Computed properties of SrCaScIrO6 (F-43m)

SrCaScIrO6 was modelled from Sr2ScReO6 (Fm-3m) by making a 1 + 1 superlattice of Sr and Ca (111) planes, then replacing Re by Ir.

Method
Quantum ESPRESSO relaxed the cell in PBEsol, with GBRV 1.5 ultrasoft PBEsol pseudopotentials, cutoffs of 45 Ry for the orbitals and 360 Ry for the density, and Gaussian smearing of 0.1 eV. That geometry also served for LAK (VASP). A copy was also relaxed with the machine-learned potential MACE-MPA-0.

Computing times, on virtual CPUs of a shared server
Method | k-points | One run
PBEsol (Quantum ESPRESSO) | 7×7×7 | 2 min on 4 CPUs
LAK (VASP) | 7×7×7 | not given
MACE-MPA-0 | n/a | under 1 s on 1 CPU
One run is the wall time to compute the 10-atom cell from scratch, at fixed geometry with those k-points, plus any analysis of its bands, orbitals and charges, which differs between methods.

A machine-learned potential finds that this structure, once disturbed, distorts and gains at least 41 meV per atom. The density of states is a broadened average over interpolated bands, and can be 20% or more from the value at the Fermi level itself. PBEsol often misses the gap of magnetic compounds like this one. The spins were started parallel, and another order may lie lower.

Properties
Property | PBEsol | MACE-MPA-0 | LAK
Formation energy (eV/atom) | −2.440 | −2.489 | n/a
Spin moment per atom (μB) | 0.01 | n/a | 0.20
Volume per atom (Å³) | 12.38 | 12.95 | n/a
Density of states at E_F (states/eV per atom) | 0.54 | n/a | 0.25

It has no band gap in PBEsol, and the states at the Fermi level are mainly Ir d and O p.

Stability
At 0 K, MACE-MPA-0 finds it unstable, with imaginary vibration at the zone centre (down to 176i cm⁻¹).

Structure
The crystal is cubic (F-43m). Its primitive cell in extended XYZ format, in Å:
10
Lattice="5.5947 0 0 -2.7974 4.8452 0 2.7974 -1.6151 4.5681" pbc="T T T"
O 2.797 -0.037 3.452
O 2.797 3.267 1.116
O 4.228 2.441 3.452
O 1.366 0.789 1.116
O 4.228 0.789 1.116
O 1.366 2.441 3.452
Sc 2.797 1.615 2.284
Ca 5.595 0 3.426
Sr 0 3.23 1.142
Ir 0 0 0